Relaxed structures: CuBSe2

In CuBSe2, one Cu atom in 10 was replaced by Li or Al. All runs used one cell of 40 atoms, in which the atoms and the lattice relaxed.

Li substituting for Cu in CuBSe2 (I-42d), 1 in 10, relaxed in r2SCAN:
{"group": "I-4", "cell": {"a": 11.868, "c": 9.628}, "sites": [["B", "2b", 0, 0, 0.5], ["B", "2c", 0, 0.5, 0.25], ["B", "8g", 0.0997, 0.2015, 0.7504], ["B", "8g", 0.1005, 0.6977, 0], ["Cu", "2d", 0, 0.5, 0.75], ["Cu", "8g", 0.0999, 0.1985, 0.2479], ["Cu", "8g", 0.1012, 0.7009, 0.4985], ["Li", "2a", 0, 0, 0], ["Se", "8g", 0.0312, 0.3596, 0.1254], ["Se", "8g", 0.0404, 0.8274, 0.876], ["Se", "8g", 0.0597, 0.8694, 0.3736], ["Se", "8g", 0.0667, 0.3404, 0.624], ["Se", "8g", 0.2319, 0.7582, 0.1256]]}

Li substituting for Cu in CuBSe2 (I-42d), 1 in 10, relaxed in PBEsol:
{"group": "I-4", "cell": {"a": 11.761, "c": 9.597}, "sites": [["B", "2b", 0, 0, 0.5], ["B", "2c", 0, 0.5, 0.25], ["B", "8g", 0.0998, 0.2017, 0.7504], ["B", "8g", 0.1006, 0.6974, 0.0002], ["Cu", "2d", 0, 0.5, 0.75], ["Cu", "8g", 0.0997, 0.1981, 0.2475], ["Cu", "8g", 0.1014, 0.701, 0.4984], ["Li", "2a", 0, 0, 0], ["Se", "8g", 0.0319, 0.3592, 0.1255], ["Se", "8g", 0.0405, 0.8276, 0.8764], ["Se", "8g", 0.0594, 0.8688, 0.3735], ["Se", "8g", 0.0658, 0.3407, 0.6239], ["Se", "8g", 0.2326, 0.7576, 0.1258]]}

Li substituting for Cu in CuBSe2 (I-42d), 1 in 10, relaxed in r2SCAN+D3(BJ):
{"group": "I-4", "cell": {"a": 11.806, "c": 9.575}, "sites": [["B", "2b", 0, 0, 0.5], ["B", "2c", 0, 0.5, 0.25], ["B", "8g", 0.0997, 0.2015, 0.7505], ["B", "8g", 0.1006, 0.6978, 0.0001], ["Cu", "2d", 0, 0.5, 0.75], ["Cu", "8g", 0.0999, 0.1983, 0.2478], ["Cu", "8g", 0.1011, 0.7009, 0.4985], ["Li", "2a", 0, 0, 0], ["Se", "8g", 0.0314, 0.3595, 0.1254], ["Se", "8g", 0.0403, 0.8279, 0.8765], ["Se", "8g", 0.0596, 0.8692, 0.3736], ["Se", "8g", 0.0666, 0.3405, 0.6241], ["Se", "8g", 0.2321, 0.758, 0.1257]]}

Al substituting for Cu in CuBSe2 (I-42d), 1 in 10, spin-polarized, relaxed in r2SCAN:
{"group": "I-4", "cell": {"a": 11.98, "c": 9.535}, "sites": [["Al", "2a", 0, 0, 0], ["B", "2b", 0, 0, 0.5], ["B", "2c", 0, 0.5, 0.25], ["B", "8g", 0.1005, 0.198, 0.7504], ["B", "8g", 0.1038, 0.6885, 0.0034], ["Cu", "2d", 0, 0.5, 0.75], ["Cu", "8g", 0.0975, 0.198, 0.243], ["Cu", "8g", 0.1047, 0.7027, 0.5004], ["Se", "8g", 0.0307, 0.3621, 0.1238], ["Se", "8g", 0.0412, 0.8241, 0.8807], ["Se", "8g", 0.0588, 0.8691, 0.3742], ["Se", "8g", 0.0627, 0.3372, 0.6259], ["Se", "8g", 0.2311, 0.7555, 0.129]]}

Al substituting for Cu in CuBSe2 (I-42d), 1 in 10, spin-polarized, relaxed in PBEsol (doubtful):
{"group": "I-4", "cell": {"a": 11.825, "c": 9.543}, "sites": [["Al", "2a", 0, 0, 0], ["B", "2b", 0, 0, 0.5], ["B", "2c", 0, 0.5, 0.25], ["B", "8g", 0.1023, 0.1974, 0.7492], ["B", "8g", 0.1037, 0.691, 0.0048], ["Cu", "2d", 0, 0.5, 0.75], ["Cu", "8g", 0.0961, 0.1986, 0.2441], ["Cu", "8g", 0.1034, 0.7016, 0.5024], ["Se", "8g", 0.0321, 0.3612, 0.1237], ["Se", "8g", 0.0418, 0.8257, 0.8773], ["Se", "8g", 0.0583, 0.8677, 0.3759], ["Se", "8g", 0.0645, 0.3386, 0.6262], ["Se", "8g", 0.2318, 0.7553, 0.1296]]}

Al substituting for Cu in CuBSe2 (I-42d), 1 in 10, spin-polarized, relaxed in r2SCAN+D3(BJ):
{"group": "I-4", "cell": {"a": 11.922, "c": 9.472}, "sites": [["Al", "2a", 0, 0, 0], ["B", "2b", 0, 0, 0.5], ["B", "2c", 0, 0.5, 0.25], ["B", "8g", 0.1003, 0.198, 0.7508], ["B", "8g", 0.1039, 0.6883, 0.0033], ["Cu", "2d", 0, 0.5, 0.75], ["Cu", "8g", 0.0976, 0.1981, 0.2427], ["Cu", "8g", 0.1048, 0.7029, 0.5001], ["Se", "8g", 0.0309, 0.3621, 0.1237], ["Se", "8g", 0.0414, 0.8242, 0.881], ["Se", "8g", 0.0586, 0.8691, 0.374], ["Se", "8g", 0.0624, 0.3373, 0.6261], ["Se", "8g", 0.2312, 0.7554, 0.129]]}
